Relaxed structures: MnRuCoGa

In MnRuCoGa, one Ga atom in 8 was replaced by Al, Ge or Sn. All runs used one cell of 32 atoms, in which the atoms and the lattice relaxed.

Al substituting for Ga in MnRuCoGa (F-43m), 1 in 8, spin-polarized, relaxed in r2SCAN:
{"group": "F-43m", "cell": {"a": 11.679}, "sites": [["Al", "4d", 0.25, 0.25, 0.75], ["Co", "16e", 0.1251, 0.1251, 0.6251], ["Co", "16e", 0.1253, 0.1253, 0.1253], ["Ga", "4c", 0.25, 0.25, 0.25], ["Ga", "24f", 0, 0, 0.2494], ["Mn", "4a", 0, 0, 0], ["Mn", "4b", 0, 0, 0.5], ["Mn", "24g", 0.0001, 0.25, 0.75], ["Ru", "16e", 0.1246, 0.1246, 0.3754], ["Ru", "16e", 0.1262, 0.1262, 0.8738]]}

Al substituting for Ga in MnRuCoGa (F-43m), 1 in 8, spin-polarized, relaxed in PBEsol:
{"group": "F-43m", "cell": {"a": 11.581}, "sites": [["Al", "4d", 0.25, 0.25, 0.75], ["Co", "16e", 0.125, 0.125, 0.125], ["Co", "16e", 0.1251, 0.1251, 0.6251], ["Ga", "4c", 0.25, 0.25, 0.25], ["Ga", "24f", 0, 0, 0.2497], ["Mn", "4a", 0, 0, 0], ["Mn", "4b", 0, 0, 0.5], ["Mn", "24g", 0.0002, 0.25, 0.75], ["Ru", "16e", 0.1249, 0.1249, 0.3751], ["Ru", "16e", 0.1257, 0.1257, 0.8743]]}

Ge substituting for Ga in MnRuCoGa (F-43m), 1 in 8, spin-polarized, relaxed in r2SCAN (doubtful):
{"group": "F-43m", "cell": {"a": 11.731}, "sites": [["Co", "16e", 0.125, 0.125, 0.625], ["Co", "16e", 0.125, 0.125, 0.125], ["Ga", "4c", 0.25, 0.25, 0.25], ["Ga", "24f", 0, 0, 0.2468], ["Ge", "4d", 0.25, 0.25, 0.75], ["Mn", "4a", 0, 0, 0], ["Mn", "4b", 0, 0, 0.5], ["Mn", "24g", 0.0051, 0.25, 0.25], ["Ru", "16e", 0.1223, 0.1223, 0.3777], ["Ru", "16e", 0.1285, 0.1285, 0.8715]]}

Ge substituting for Ga in MnRuCoGa (F-43m), 1 in 8, spin-polarized, relaxed in PBEsol:
{"group": "F-43m", "cell": {"a": 11.589}, "sites": [["Co", "16e", 0.1252, 0.1252, 0.1252], ["Co", "16e", 0.1254, 0.1254, 0.6254], ["Ga", "4c", 0.25, 0.25, 0.25], ["Ga", "24f", 0, 0, 0.2485], ["Ge", "4d", 0.25, 0.25, 0.75], ["Mn", "4a", 0, 0, 0], ["Mn", "4b", 0, 0, 0.5], ["Mn", "24g", 0.002, 0.25, 0.25], ["Ru", "16e", 0.1242, 0.1242, 0.3758], ["Ru", "16e", 0.1271, 0.1271, 0.8729]]}

Sn substituting for Ga in MnRuCoGa (F-43m), 1 in 8, spin-polarized, relaxed in r2SCAN (doubtful):
{"group": "F-43m", "cell": {"a": 11.807}, "sites": [["Co", "16e", 0.1227, 0.1227, 0.6227], ["Co", "16e", 0.1241, 0.1241, 0.1241], ["Ga", "4c", 0.25, 0.25, 0.25], ["Ga", "24f", 0, 0, 0.2535], ["Mn", "4a", 0, 0, 0], ["Mn", "4b", 0, 0, 0.5], ["Mn", "24g", 0.0021, 0.25, 0.75], ["Ru", "16e", 0.12, 0.12, 0.88], ["Ru", "16e", 0.1272, 0.1272, 0.3728], ["Sn", "4d", 0.25, 0.25, 0.75]]}

Sn substituting for Ga in MnRuCoGa (F-43m), 1 in 8, spin-polarized, relaxed in PBEsol:
{"group": "F-43m", "cell": {"a": 11.65}, "sites": [["Co", "16e", 0.122, 0.122, 0.622], ["Co", "16e", 0.1252, 0.1252, 0.1252], ["Ga", "4c", 0.25, 0.25, 0.25], ["Ga", "24f", 0, 0, 0.2511], ["Mn", "4a", 0, 0, 0], ["Mn", "4b", 0, 0, 0.5], ["Mn", "24g", 0.0017, 0.25, 0.25], ["Ru", "16e", 0.121, 0.121, 0.879], ["Ru", "16e", 0.1254, 0.1254, 0.3746], ["Sn", "4d", 0.25, 0.25, 0.75]]}
